Relaxed structures: Co3Ni2Si10

In Co3Ni2Si10, one Co atom in 6 (site 2 of 2) was replaced by Al or Fe. All runs used one cell of 30 atoms, in which the atoms and the lattice relaxed.

Co3Ni2Si10 (C2/m), relaxed in PBE (VASP):
{"group": "C2/m", "cell": {"a": 6.585, "b": 19.015, "c": 3.797, "beta": 125.19}, "sites": [["Co", "2a", 0, 0, 0], ["Co", "4g", 0, 0.3986, 0], ["Ni", "4g", 0, 0.2007, 0], ["Si", "4i", 0.2482, 0.5, 0.2484], ["Si", "8j", 0.2483, 0.4021, 0.7482], ["Si", "8j", 0.2498, 0.3015, 0.25]]}

Al substituting for Co (site 2 of 2) in Co3Ni2Si10 (C2/m), 1 in 6, relaxed in PBE (VASP):
{"group": "C2/m", "cell": {"a": 6.65, "b": 19.29, "c": 6.652, "beta": 109.07}, "sites": [["Al", "2a", 0, 0, 0], ["Co", "2d", 0, 0.5, 0.5], ["Co", "4g", 0, 0.3986, 0], ["Co", "4h", 0, 0.1016, 0.5], ["Ni", "4g", 0, 0.2019, 0], ["Ni", "4h", 0, 0.2991, 0.5], ["Si", "4i", 0.1004, 0.5, 0.8647], ["Si", "4i", 0.1351, 0, 0.3997], ["Si", "8j", 0.1236, 0.3008, 0.8728], ["Si", "8j", 0.1238, 0.4001, 0.3762], ["Si", "8j", 0.1267, 0.1997, 0.3767], ["Si", "8j", 0.1332, 0.1059, 0.8667]]}

Fe substituting for Co (site 2 of 2) in Co3Ni2Si10 (C2/m), 1 in 6, relaxed in PBE (VASP):
{"group": "C2/m", "cell": {"a": 6.587, "b": 19.077, "c": 6.586, "beta": 109.76}, "sites": [["Co", "2d", 0, 0.5, 0.5], ["Co", "4g", 0, 0.3982, 0], ["Co", "4h", 0, 0.1021, 0.5], ["Fe", "2a", 0, 0, 0], ["Ni", "4g", 0, 0.2017, 0], ["Ni", "4h", 0, 0.2993, 0.5], ["Si", "4i", 0.1216, 0, 0.3761], ["Si", "4i", 0.1241, 0.5, 0.8782], ["Si", "8j", 0.1246, 0.0978, 0.8753], ["Si", "8j", 0.1248, 0.1988, 0.3748], ["Si", "8j", 0.1254, 0.3017, 0.875], ["Si", "8j", 0.1257, 0.4023, 0.3744]]}
